HfGeSi4N8 (R3m)

This crystal was modelled from SnGeSi4N8 (R3m; itself made from Si3N4 by substitution) by replacing Sn by Hf.

Method
Structure relaxed by PBE in the program VASP. Also run on that structure: the hybrid HSE06@PBE (GPAW). Relaxed separately: the machine-learned potential PET-MAD-S 1.6.

Computing times, on virtual CPUs of a shared server
Method | k-points | One run
PBE (VASP) | 5×5×5 | not given
HSE06@PBE (GPAW) | 3×3×3 | 3.5 min on 2 CPUs
PET-MAD-S 1.6 | n/a | 1 s on 1 CPU
One run is the wall time to compute the 14-atom cell from scratch, at fixed geometry with those k-points, plus any analysis of its bands, orbitals and charges, which differs between methods.

Properties
Property | Method and value
Band gap (eV) | PBE gives 1.46, HSE06@PBE gives 2.73
Formation energy (eV/atom) | PBE gives −0.726, PET-MAD-S 1.6 gives −0.911
Volume per atom (Å³) | PBE gives 9.64, PET-MAD-S 1.6 gives 9.39
Bulk modulus (GPa) | PET-MAD-S 1.6 gives 256
Harmonic-mean electron mass (m_e) | PBE gives 0.314
Harmonic-mean hole mass (m_e) | PBE gives 0.63

In PBE the gap is direct; the valence edge is mainly N p; the conduction edge is mainly Ge s and Hf d. The tight-binding model GFN1-xTB disagrees on the harmonic-mean electron mass, giving 1.317 m_e.

Stability
At 0 K, PET-MAD-S 1.6 finds no imaginary vibration at the zone centre.

Structure
The crystal is trigonal (R3m). Its primitive cell in extended XYZ format, in Å:
14
Lattice="2.8623 -1.6525 -4.7557 -2.8623 -1.6525 -4.7557 0 3.3051 -4.7557" pbc="T T T"
N 0 1.569 -3.985
N 0 0 -8.783
N 1.43 0.826 -6.667
N -1.43 0.826 -6.667
N -1.359 -0.784 -3.985
N 1.359 -0.784 -3.985
N 0 -1.651 -6.667
N 0 0 -1.945
Si -1.444 -0.834 -7.742
Si 1.444 -0.834 -7.742
Si 0 1.667 -7.742
Si 0 0 -10.797
Ge 0 0 -14.19
Hf 0 0 -5.406